Relaxed structures: SnSeTe

Sheets with different numbers of (0001) layers were taken from layered SnSeTe, stacked as in the bulk. Each sheet stands free in vacuum, and its atoms and in-plane lattice relaxed.

A sheet of SnSeTe (P3m1), 1 layer, relaxed in PBE+D3(BJ) (VASP):
3
Lattice="3.936 0 0 -1.968 3.4086 0 0 0 16.3667" pbc="T T F"
Se 0 0 6.485
Sn 0 2.272 8.052
Te 1.968 1.136 9.908

A sheet of SnSeTe (P3m1), 2 layers, relaxed in PBE+D3(BJ) (VASP):
6
Lattice="3.9584 0 0 -1.9792 3.4281 0 0 0 22.1003" pbc="T T F"
Se 0 0 6.269
Sn 0 2.285 7.836
Te 1.979 1.143 9.677
Se 0 0 12.438
Sn 0 2.285 14.02
Te 1.979 1.143 15.849

A sheet of SnSeTe (P3m1), 4 layers, relaxed in PBE+D3(BJ) (VASP):
12
Lattice="3.9891 0 0 -1.9946 3.4547 0 0 0 33.5675" pbc="T T F"
Se 0 0 6.14
Sn 0 2.303 7.697
Te 1.995 1.152 9.53
Se 0 0 12.107
Sn 0 2.303 13.692
Te 1.995 1.152 15.521
Se 0 0 18.041
Sn 0 2.303 19.636
Te 1.995 1.152 21.459
Se 0 0 24.059
Sn 0 2.303 25.642
Te 1.995 1.152 27.459
